Relaxed structures: SrCu2O3

In SrCu2O3, one O atom in 18 (3-fold site) was replaced by N or F. All runs used one cell of 36 atoms, in which the atoms and the lattice relaxed.

SrCu2O3 (Cmmm), relaxed in r2SCAN+rVV10:
{"group": "Cmmm", "cell": {"a": 3.923, "b": 11.446, "c": 3.47}, "sites": [["Cu", "4j", 0, 0.3349, 0.5], ["O", "2c", 0, 0.5, 0.5], ["O", "4j", 0, 0.1705, 0.5], ["Sr", "2a", 0, 0, 0]]}

N substituting for O (3-fold site) in SrCu2O3 (Cmmm), 1 in 18, relaxed in r2SCAN:
36
Lattice="-3.9137 0 7.0566 5.8707 -5.7407 0 5.8707 5.7407 0" pbc="T T T"
Sr 0.001 0.003 0.007
Cu 3.868 -3.856 1.766
O 5.859 -3.776 1.773
O 3.904 -1.964 1.762
O 7.828 -1.968 1.764
Cu 1.957 -1.899 1.764
Cu 5.869 -1.893 1.764
O 1.957 0.02 1.764
O 5.863 -0.004 1.76
O 9.792 -0.004 1.768
Cu 1.957 1.896 1.764
Cu 5.917 1.884 1.763
O 3.925 1.964 1.756
N 7.828 2.011 1.764
Cu 3.916 3.848 1.764
O 5.88 3.776 1.767
Sr 0.001 0.004 3.529
Sr 3.913 0.003 3.521
Sr 7.828 0 3.542
O 3.915 1.956 5.246
Cu 3.912 -3.85 5.302
O 1.955 -3.784 5.339
O 0 -1.961 5.292
O 3.914 -1.964 5.292
Cu 1.956 -1.898 5.296
Cu 5.871 -1.896 5.293
O -1.956 -0.003 5.3
O 1.956 -0.003 5.285
O 5.871 -0.003 5.293
Cu 1.959 1.89 5.283
Cu 5.871 1.892 5.293
O 0 1.957 5.292
O 1.957 3.776 5.293
Cu 3.914 3.843 5.289
Sr 3.914 0 7.043
Sr -0.001 0.004 7.056

N substituting for O (3-fold site) in SrCu2O3 (Cmmm), 1 in 18, relaxed in PBEsol:
36
Lattice="-3.8967 0 7.0157 5.8451 -5.7202 0 5.8451 5.7202 0" pbc="T T T"
Sr 0.001 0.004 0.008
O 3.916 1.955 1.746
Cu 3.845 -3.845 1.755
O 5.826 -3.765 1.762
O 3.897 -1.954 1.752
O 7.794 -1.962 1.754
Cu 1.948 -1.886 1.754
Cu 5.846 -1.885 1.754
O 1.948 0.019 1.754
O 5.835 -0.006 1.75
O 9.752 -0.006 1.758
Cu 1.948 1.886 1.754
Cu 5.897 1.875 1.753
N 7.794 2.006 1.754
Cu 3.896 3.836 1.754
O 5.845 3.766 1.756
Sr 0.001 0.004 3.509
Sr 3.896 0.004 3.5
Sr 7.794 -0.002 3.522
O 3.898 1.948 5.22
O 1.947 -3.772 5.304
Cu 3.895 -3.839 5.27
O 0 -1.952 5.262
O 3.897 -1.956 5.263
Cu 1.948 -1.889 5.263
Cu 5.845 -1.887 5.262
O -1.948 -0.004 5.268
O 1.948 -0.004 5.256
O 5.845 -0.002 5.262
O 0 1.949 5.262
Cu 1.95 1.881 5.254
Cu 5.845 1.883 5.262
O 1.948 3.764 5.261
Cu 3.897 3.831 5.26
Sr -0.001 0.004 7.015
Sr 3.896 -0.002 7.001

N substituting for O (3-fold site) in SrCu2O3 (Cmmm), 1 in 18, relaxed in r2SCAN+rVV10:
36
Lattice="-3.9041 0 6.9738 5.8562 -5.7317 0.0001 5.8562 5.7317 0.0001" pbc="T T T"
Sr 0 0.002 0.008
Cu 3.859 -3.849 1.745
O 3.896 -1.96 1.741
O 7.808 -1.964 1.744
Cu 1.952 -1.894 1.743
Cu 5.855 -1.89 1.743
O 1.952 0.02 1.743
O 5.851 -0.004 1.739
O 9.766 -0.004 1.748
Cu 1.952 1.895 1.743
Cu 5.902 1.883 1.742
O 3.917 1.961 1.735
N 7.808 2.01 1.744
Cu 3.905 3.841 1.744
O 5.865 3.772 1.746
O 5.843 -3.771 1.752
Sr 0 0.004 3.488
Sr 3.904 0.002 3.479
Sr 7.809 -0.001 3.501
Cu 3.902 -3.844 5.24
O 0 -1.957 5.23
O 3.904 -1.961 5.23
Cu 1.951 -1.896 5.232
Cu 5.856 -1.894 5.23
O -1.952 -0.004 5.239
O 1.952 -0.004 5.222
O 5.856 -0.003 5.23
Cu 1.955 1.887 5.22
Cu 5.856 1.889 5.23
O 0 1.953 5.23
O 3.906 1.952 5.184
O 1.952 3.771 5.231
Cu 3.905 3.836 5.229
O 1.95 -3.78 5.277
Sr 0 0.004 6.973
Sr 3.904 -0.001 6.96

F substituting for O (3-fold site) in SrCu2O3 (Cmmm), 1 in 18, relaxed in r2SCAN:
36
Lattice="-3.9652 0 6.9948 5.9476 -5.74 -0.0001 5.9476 5.74 -0.0001" pbc="T T T"
Sr 0.008 0 0.002
Sr 3.956 -0.005 0
O 6.026 -3.757 1.741
Cu 5.937 -1.87 1.748
O 7.93 -1.902 1.749
Cu 1.982 -1.84 1.749
O 5.923 0.023 1.75
O 9.937 0.023 1.747
O 1.982 0.074 1.749
F 7.93 1.831 1.749
Cu 1.982 1.943 1.749
Cu 5.833 1.918 1.747
O 5.999 3.791 1.747
Cu 3.976 3.87 1.749
Cu 4.079 -3.822 1.75
O 3.914 -1.949 1.75
O 3.886 1.983 1.756
Sr 7.929 -0.054 3.517
Sr 0.009 -0.005 3.497
Sr 3.957 0 3.495
Cu 3.965 -3.857 5.223
O 1.982 -3.794 5.196
O 0 -1.971 5.246
O 3.963 -1.971 5.234
Cu 1.979 -1.909 5.23
Cu 5.947 -1.912 5.246
O -1.984 -0.013 5.24
O 5.947 -0.016 5.246
O 0 1.945 5.246
Cu 5.947 1.882 5.246
O 1.984 -0.013 5.252
Cu 1.982 1.884 5.269
O 3.966 1.946 5.296
O 1.985 3.769 5.258
Cu 3.969 3.831 5.262
Sr 3.966 -0.054 6.975

F substituting for O (3-fold site) in SrCu2O3 (Cmmm), 1 in 18, relaxed in PBEsol:
36
Lattice="-3.9488 0 6.958 5.9232 -5.715 0 5.9232 5.715 0" pbc="T T T"
Sr 0.008 0.002 0.002
Cu 4.06 -3.805 1.742
O 5.999 -3.74 1.733
O 3.894 -1.938 1.741
Cu 5.909 -1.859 1.739
O 7.898 -1.888 1.739
Cu 1.974 -1.83 1.739
O 5.899 0.025 1.74
O 9.896 0.025 1.739
O 1.974 0.073 1.739
F 7.898 1.817 1.739
Cu 1.974 1.936 1.739
Cu 5.812 1.91 1.737
O 3.873 1.974 1.746
O 5.978 3.777 1.738
Cu 3.963 3.856 1.74
Sr 7.897 -0.059 3.501
Sr 0.009 -0.004 3.48
Sr 3.941 0.002 3.477
O 1.973 -3.78 5.168
Cu 3.949 -3.843 5.193
O 0 -1.962 5.218
O 3.946 -1.962 5.202
Cu 1.97 -1.899 5.201
Cu 5.923 -1.902 5.218
O -1.977 -0.014 5.214
O 1.977 -0.014 5.223
O 5.923 -0.016 5.218
O 0 1.935 5.218
Cu 1.974 1.872 5.244
Cu 5.923 1.871 5.218
O 1.977 3.753 5.235
Cu 3.953 3.816 5.236
O 3.95 1.935 5.269
Sr 3.95 -0.059 6.936
Sr -0.009 -0.004 6.957

F substituting for O (3-fold site) in SrCu2O3 (Cmmm), 1 in 18, relaxed in r2SCAN+rVV10:
36
Lattice="-3.9534 0 6.9115 5.9301 -5.7331 -0.0001 5.9301 5.7331 -0.0001" pbc="T T T"
Sr 0.007 0.002 0.001
Sr 3.945 -0.005 0.001
Cu 4.064 -3.817 1.73
O 6.007 -3.755 1.72
O 3.903 -1.947 1.73
Cu 5.919 -1.87 1.728
O 7.907 -1.904 1.728
Cu 1.977 -1.839 1.728
O 5.91 0.022 1.729
O 9.904 0.022 1.727
O 1.977 0.072 1.728
F 7.907 1.831 1.728
Cu 1.977 1.939 1.728
Cu 5.819 1.916 1.726
O 3.877 1.978 1.735
O 5.98 3.786 1.725
Cu 3.964 3.863 1.728
Sr 7.906 -0.053 3.474
Sr 0.008 -0.005 3.455
Sr 3.946 0.002 3.455
O 1.976 -3.789 5.131
Cu 3.954 -3.851 5.159
O 0 -1.968 5.184
O 3.951 -1.968 5.171
Cu 1.973 -1.906 5.167
Cu 5.93 -1.909 5.184
O -1.978 -0.012 5.178
O 1.978 -0.012 5.189
O 5.93 -0.015 5.184
O 0 1.944 5.184
Cu 1.976 1.882 5.208
O 3.954 1.944 5.236
Cu 5.93 1.881 5.184
O 1.979 3.765 5.196
Cu 3.957 3.827 5.2
Sr 3.954 -0.053 6.893
